Relaxed structures: ScGaO3

A uniaxial stress strained ScGaO3 along [100]. Positive strain is tensile. Indices refer to the conventional cell of the ordered crystal (C2/m). The atoms and the rest of the lattice relaxed, so that the only stress is the imposed one.

ScGaO3 (C2/m), -1% uniaxial strain along [100], relaxed in PBEsol (VASP):
{"group": "C2/m", "cell": {"a": 12.673, "b": 3.173, "c": 5.959, "beta": 102.32}, "sites": [["Ga", "4i", 0.0909, 0, 0.792], ["O", "4i", 0.0119, 0.5, 0.7467], ["O", "4i", 0.1591, 0, 0.0966], ["O", "4i", 0.1719, 0, 0.5659], ["Sc", "4i", 0.1556, 0.5, 0.3109]]}

ScGaO3 (C2/m), -2% uniaxial strain along [100], relaxed in PBEsol (VASP):
{"group": "C2/m", "cell": {"a": 12.545, "b": 3.181, "c": 5.978, "beta": 102.32}, "sites": [["Ga", "4i", 0.0924, 0, 0.7946], ["O", "4i", 0.0133, 0.5, 0.7489], ["O", "4i", 0.1604, 0, 0.0987], ["O", "4i", 0.1713, 0, 0.5646], ["Sc", "4i", 0.1552, 0.5, 0.3116]]}

ScGaO3 (C2/m), -3% uniaxial strain along [100], relaxed in PBEsol (VASP):
{"group": "C2/m", "cell": {"a": 12.417, "b": 3.189, "c": 5.998, "beta": 102.36}, "sites": [["Ga", "4i", 0.0942, 0, 0.7976], ["O", "4i", 0.0149, 0.5, 0.7515], ["O", "4i", 0.1618, 0, 0.1011], ["O", "4i", 0.1707, 0, 0.5634], ["Sc", "4i", 0.1547, 0.5, 0.3126]]}

ScGaO3 (C2/m), -3% uniaxial strain along [100], other dimensions held, relaxed in PBEsol (VASP):
{"group": "C2/m", "cell": {"a": 12.417, "b": 3.165, "c": 5.933, "beta": 101.98}, "sites": [["Ga", "4i", 0.0924, 0, 0.7955], ["O", "4i", 0.013, 0.5, 0.7507], ["O", "4i", 0.163, 0, 0.098], ["O", "4i", 0.1706, 0, 0.5625], ["Sc", "4i", 0.1559, 0.5, 0.311]]}
